Relaxed structures: HfZrN2

In HfZrN2, one Hf atom in 8 was replaced by Ti, Mo or Bi. All runs used one cell of 32 atoms, in which the atoms and the lattice relaxed.

HfZrN2 (P-3m1), relaxed in PBEsol (VASP):
{"group": "P-3m1", "cell": {"a": 3.141, "c": 10.831}, "sites": [["Hf", "2d", "1/3", "2/3", 0.6241], ["N", "1a", 0, 0, 0], ["N", "1b", 0, 0, 0.5], ["N", "2c", 0, 0, 0.2535], ["Zr", "2d", "1/3", "2/3", 0.126]]}

Ti substituting for Hf in HfZrN2 (P-3m1), 1 in 8, relaxed in PBEsol (VASP):
{"group": "P3m1", "cell": {"a": 6.261, "c": 10.802}, "sites": [["Hf", "1b", "1/3", "2/3", 0.3763], ["Hf", "3d", 0.0009, 0.5005, 0.6241], ["Hf", "3d", 0.3322, 0.1661, 0.3773], ["N", "1c", "2/3", "1/3", 0.254], ["N", "1c", "2/3", "1/3", 0.5008], ["N", "1c", "2/3", "1/3", 0.7459], ["N", "1c", "2/3", "1/3", 0.9994], ["N", "3d", 0.1651, 0.3302, 0.745], ["N", "3d", 0.1652, 0.3303, 0.5014], ["N", "3d", 0.1668, 0.3336, 0.9995], ["N", "3d", 0.1668, 0.3336, 0.2539], ["Ti", "1a", 0, 0, 0.6244], ["Zr", "1a", 0, 0, 0.126], ["Zr", "1b", "1/3", "2/3", 0.8735], ["Zr", "3d", 0.3323, 0.1661, 0.8727], ["Zr", "3d", 0.5002, 0.0004, 0.126]]}

Mo substituting for Hf in HfZrN2 (P-3m1), 1 in 8, relaxed in PBEsol (VASP):
{"group": "P3m1", "cell": {"a": 6.245, "c": 10.852}, "sites": [["Hf", "1b", "1/3", "2/3", 0.3749], ["Hf", "3d", 0.3325, 0.1663, 0.3756], ["Hf", "3d", 0.5002, 0.0003, 0.624], ["Mo", "1a", 0, 0, 0.6243], ["N", "1c", "2/3", "1/3", 0.0002], ["N", "1c", "2/3", "1/3", 0.2539], ["N", "1c", "2/3", "1/3", 0.5004], ["N", "1c", "2/3", "1/3", 0.7459], ["N", "3d", 0.1648, 0.3297, 0.5009], ["N", "3d", 0.1652, 0.3304, 0.7451], ["N", "3d", 0.1671, 0.3342, 0.0001], ["N", "3d", 0.1674, 0.3347, 0.2537], ["Zr", "1a", 0, 0, 0.126], ["Zr", "1b", "1/3", "2/3", 0.8751], ["Zr", "3d", 0.3325, 0.1662, 0.8743], ["Zr", "3d", 0.5003, 0.0007, 0.1259]]}

Bi substituting for Hf in HfZrN2 (P-3m1), 1 in 8, relaxed in PBEsol (VASP):
{"group": "P3m1", "cell": {"a": 6.337, "c": 10.911}, "sites": [["Bi", "1a", 0, 0, 0.6258], ["Hf", "1b", "1/3", "2/3", 0.3683], ["Hf", "3d", 0.0033, 0.5016, 0.6243], ["Hf", "3d", 0.3317, 0.1659, 0.374], ["N", "1c", "2/3", "1/3", 0.0008], ["N", "1c", "2/3", "1/3", 0.253], ["N", "1c", "2/3", "1/3", 0.4991], ["N", "1c", "2/3", "1/3", 0.7473], ["N", "3d", 0.1656, 0.3312, 0.0018], ["N", "3d", 0.1658, 0.3316, 0.2511], ["N", "3d", 0.1788, 0.3576, 0.4924], ["N", "3d", 0.1798, 0.3595, 0.7541], ["Zr", "1a", 0, 0, 0.1258], ["Zr", "1b", "1/3", "2/3", 0.8819], ["Zr", "3d", 0.3322, 0.1661, 0.8756], ["Zr", "3d", 0.5007, 0.0014, 0.126]]}
